Relaxed structures: FeB

Films of FeB with (001) faces were cut to different thicknesses. Each has the bulk's composition, and bare surfaces. The in-plane lattice was held at the bulk's, and all atoms relaxed.

FeB (Pnma), spin-polarized, relaxed in PBE (GPAW):
{"group": "Pnma", "cell": {"a": 5.443, "b": 2.948, "c": 4.004}, "sites": [["B", "4c", 0.0343, 0.25, 0.8817], ["Fe", "4c", 0.1778, 0.25, 0.3803]]}

The (001) surface of FeB (Pnma), 4.0 Å film, spin-polarized, relaxed in PBE (GPAW):
8
Lattice="5.4433 0 0 0 2.9478 0 0 0 15.9604" pbc="T T F"
B 3.004 0.737 6.552
Fe 4.482 2.211 6.597
B 2.386 2.211 7.051
Fe 1.014 0.737 7.435
Fe 3.736 0.737 8.525
B 5.108 2.211 8.909
B 0.282 0.737 9.408
Fe 1.761 2.211 9.363

The (001) surface of FeB (Pnma), 6.0 Å film, spin-polarized, relaxed in PBE (GPAW):
12
Lattice="5.4433 0 0 0 2.9478 0 0 0 17.9578" pbc="T T F"
B 2.933 0.737 6.515
Fe 4.4 2.211 6.574
B 2.375 2.211 7.068
Fe 0.972 0.737 7.445
Fe 3.671 0.737 8.519
B 5.243 2.211 8.519
B 0.2 0.737 9.438
Fe 1.772 2.211 9.439
Fe 4.472 2.211 10.513
B 3.068 0.737 10.89
Fe 1.043 0.737 11.384
B 2.51 2.211 11.443

The (001) surface of FeB (Pnma), 8.0 Å film, spin-polarized, relaxed in PBE (GPAW):
16
Lattice="5.4433 0 0 0 2.9478 0 0 0 19.9552" pbc="T T F"
B 2.967 0.737 6.473
Fe 4.434 2.211 6.55
B 2.395 2.211 6.993
Fe 1.012 0.737 7.424
Fe 3.704 0.737 8.491
B 5.276 2.211 8.488
B 0.21 0.737 9.417
Fe 1.776 2.211 9.462
B 2.932 0.737 10.538
Fe 4.497 2.211 10.493
Fe 0.982 0.737 11.464
B 2.554 2.211 11.468
Fe 3.733 0.737 12.531
B 5.117 2.211 12.963
Fe 1.712 2.211 13.406
B 0.245 0.737 13.483
